Computed properties of Sc4C2TeSe (P2/c)

Sc4C2TeSe was built from Sc2CTe (R-3m; itself made from NdP by substitution) by making a 2 + 2 superlattice of Te and Se (11-20) planes (on the ordered crystal's own axes).

Structure relaxed by PBEsol in the program Quantum ESPRESSO. Relaxed separately: the machine-learned potential PET-OMat-S.

Computing times, on virtual CPUs of a shared server
Method | k-points | One run
PBEsol (Quantum ESPRESSO) | 6×5×5 | 2.8 min on 16 CPUs
PET-OMat-S | n/a | under 1 s on 1 CPU
One run is the wall time to compute the 16-atom cell from scratch, at fixed geometry with those k-points, plus any analysis of its bands, orbitals and charges, which differs between methods.

The density of states is a broadened average over interpolated bands, and can be 20% or more from the value at the Fermi level itself. The formation energy's elemental references include diamond-cubic C.

data_Sc4C2TeSe
_symmetry_space_group_name_H-M 'P2/c'
_symmetry_Int_Tables_number 13
_cell_length_a 6.616
_cell_length_b 7.02
_cell_length_c 6.071
_cell_angle_alpha 90
_cell_angle_beta 107.76
_cell_angle_gamma 90
loop_
_atom_site_label
_atom_site_fract_x
_atom_site_fract_y
_atom_site_fract_z
C1 0.5 0.6225 0.25
C2 0.5 0.1281 0.25
Sc1 0.3068 0.3815 0.0246
Sc2 0.3163 0.1312 0.517
Se1 0 0.3756 0.25
Te1 0 0.1247 0.75

At 0 K, PET-OMat-S finds no imaginary vibration in a supercell of 64 atoms.

Property | PBEsol | PET-OMat-S
Formation energy (eV/atom) | −1.048 | −1.005
Volume per atom (Å³) | 16.78 | 17.46
Bulk modulus (GPa) | n/a | 106
Density of states within 0.4 eV of E_F (states/eV per atom) | 0.17 | n/a

It has no band gap in PBEsol, and the states at the Fermi level are mainly Sc d.